Crystal record: Ba2ZnSn (Imm2)

This crystal was derived from Ba2ZnAl (Imm2) by replacing Al by Sn.

Method
r2SCAN: meta-GGA DFT (our DFT code), gave the structure
HSE06: hybrid DFT (our DFT code), relaxed for itself
PBEsol: plane-wave DFT (our DFT code), relaxed for itself
LDA: plane-wave DFT (VASP), at the r2SCAN geometry

Computing times, on virtual CPUs of a shared AMD EPYC server
Method | k-points | One run
r2SCAN (our DFT code) | 10×10×10 | 2.9 min on 1 CPU
r2SCAN (VASP) | 10×10×10 | not given
PBEsol (our DFT code) | 10×10×10 | 2 min on 1 CPU
LDA (VASP) | 10×10×10 | not given
SCAN+rVV10 (VASP) | 10×10×10 | not given
r2SCAN+SOC (our DFT code) | 10×10×10 | 2.5 min on 2 CPUs
HSE12s+SOC (our DFT code) | 8×8×8 | 6.7 min on 16 CPUs
HSE06 (our DFT code) | 8×8×8 | 2.3 min on 6 CPUs
One run is the wall time to compute the 4-atom cell from scratch, at fixed geometry with those k-points, plus any analysis of its bands, orbitals and charges, which differs between methods.

The Fermi velocity is from interpolated bands, which at times puts it 10 to 20% too low. HSE06 tends to make a metal's bands too wide and its moments too large, so a GGA is often nearer to measurement. The density of states is a broadened average over interpolated bands, and can be 20% or more from the value at the Fermi level itself.

Properties
Property | Method and value
Formation energy (eV/atom) | r2SCAN gives −0.468, HSE06 gives −0.415, PBEsol gives −0.424
Volume per atom (Å³) | r2SCAN gives 33.84, HSE06 gives 34.45, PBEsol gives 31.93
Density of states at E_F (states/eV per atom) | r2SCAN gives 0.72, HSE06 gives 0.68, PBEsol gives 0.76, LDA gives 0.83
Mean Fermi velocity (10⁵ m/s) | r2SCAN gives 2.9, HSE06 gives 2.6, PBEsol gives 3.0, LDA gives 2.7

It has no band gap in r2SCAN. It has none in HSE12s+SOC or HSE06 either. The machine-learned potential PET-OMat-S has no result, as it relaxes the crystal to another structure.

Structure
The crystal is orthorhombic (Imm2). Its primitive cell in extended XYZ format, in Å:
4
Lattice="0 0 4.4057 -5.6177 0 0 2.8089 -5.4683 -2.2029" pbc="T T T"
Sn -2.809 -2.428 0
Zn -2.809 -0.841 2.203
Ba 0 -0.01 0
Ba 0 -3.394 2.203